Relaxed structures: FeN2

In FeN2, one N atom in 16 was replaced by O or P. All runs used one cell of 24 atoms, in which the atoms and the lattice relaxed.

FeN2 (Pnnm), relaxed in PBEsol (our DFT code):
{"group": "Pnnm", "cell": {"a": 3.823, "b": 4.565, "c": 2.528}, "sites": [["Fe", "2a", 0, 0, 0], ["N", "4g", 0.1304, 0.596, 0]]}

FeN2 (Pnnm), relaxed in r2SCAN (VASP):
{"group": "Pnnm", "cell": {"a": 3.824, "b": 4.611, "c": 2.577}, "sites": [["Fe", "2a", 0, 0, 0], ["N", "4g", 0.1296, 0.5939, 0]]}

O substituting for N in FeN2 (Pnnm), 1 in 16, relaxed in PBEsol (our DFT code):
24
Lattice="-3.8257 4.5678 0 -3.8178 -4.5615 0 3.8218 -0.0032 5.067" pbc="T T T"
O -3.274 -2.723 0
N -4.394 -1.778 0
Fe -3.828 0 0
N -3.339 1.85 0
N -4.323 2.737 0
Fe -3.839 4.535 0
Fe -1.905 -2.284 1.337
N -6.232 -0.437 1.271
N -2.411 -0.438 1.276
N -5.235 0.442 1.274
N -1.409 0.437 1.258
Fe -1.899 2.283 1.255
N -3.314 -2.72 2.54
N -0.5 -1.848 2.522
Fe -3.813 0.005 2.54
Fe 0.009 0.002 2.527
N -3.318 1.844 2.526
N -0.504 2.717 2.544
Fe -1.909 2.281 3.73
Fe -1.895 -2.282 3.812
N -2.41 -0.441 3.796
N 1.411 -0.442 3.791
N -1.413 0.438 3.793
N 2.413 0.434 3.809

O substituting for N in FeN2 (Pnnm), 1 in 16, relaxed in r2SCAN (VASP):
24
Lattice="-3.825 4.6146 0 -3.8225 -4.6125 0 3.8237 -0.001 5.1605" pbc="T T T"
O -3.28 -2.74 0
N -4.392 -1.815 0
Fe -3.83 -0.003 0
N -3.345 1.874 0
N -4.319 2.753 0
Fe -3.84 4.577 0
N -6.233 -0.434 1.294
N -2.409 -0.433 1.3
N -5.241 0.433 1.296
N -1.412 0.431 1.281
Fe -1.898 2.306 1.275
Fe -1.909 -2.31 1.361
N -3.318 -2.739 2.586
N -0.498 -1.876 2.568
Fe -3.815 0.003 2.585
Fe 0.009 0.002 2.576
N -3.32 1.874 2.575
N -0.499 2.737 2.592
Fe -1.91 2.304 3.799
Fe -1.897 -2.308 3.886
N -2.409 -0.435 3.866
N 1.414 -0.434 3.861
N -1.418 0.432 3.864
N 2.411 0.43 3.88

P substituting for N in FeN2 (Pnnm), 1 in 16, spin-polarized, relaxed in PBEsol (our DFT code):
24
Lattice="-3.8774 4.6381 0 -3.8917 -4.65 0 3.8845 0.0059 5.0983" pbc="T T T"
P -3.411 -2.819 0
N -4.618 -1.715 0
Fe -3.897 0.005 0
N -3.349 1.817 0
N -4.361 2.662 0
Fe -3.928 4.517 0
Fe -1.838 -2.305 1.318
N -6.346 -0.444 1.3
N -2.441 -0.437 1.284
N -5.324 0.426 1.29
N -1.445 0.433 1.282
Fe -1.956 2.332 1.304
N -3.36 -2.756 2.504
Fe -3.883 -0.01 2.536
N -0.469 2.79 2.518
N -0.476 -1.854 2.581
Fe 0.002 -0.005 2.563
N -3.353 1.888 2.595
Fe -1.963 -2.312 3.794
N -2.461 -0.438 3.798
N 1.443 -0.431 3.814
N -1.439 0.432 3.808
N 2.44 0.439 3.816
Fe -1.831 2.339 3.78

P substituting for N in FeN2 (Pnnm), 1 in 16, spin-polarized, relaxed in r2SCAN (VASP) (doubtful):
24
Lattice="-3.8106 4.7253 0 -3.8336 -4.7448 0 3.8221 0.0098 5.5857" pbc="T T T"
P -3.306 -2.859 0
N -4.55 -1.82 0
Fe -3.853 0.011 0
N -3.273 1.9 0
N -4.317 2.713 0
Fe -3.854 4.617 0
Fe -1.795 -2.335 1.438
N -6.285 -0.418 1.407
N -2.45 -0.416 1.401
N -5.223 0.389 1.423
N -1.394 0.382 1.388
Fe -1.928 2.373 1.418
N -3.266 -2.77 2.763
N -0.484 -1.941 2.832
Fe -3.826 -0.01 2.779
Fe -0.004 0 2.807
N -3.254 1.965 2.823
N -0.473 2.794 2.754
Fe -1.783 2.4 4.147
Fe -1.939 -2.362 4.167
N -2.463 -0.409 4.179
N 1.372 -0.406 4.184
N -1.4 0.398 4.163
N 2.428 0.392 4.198
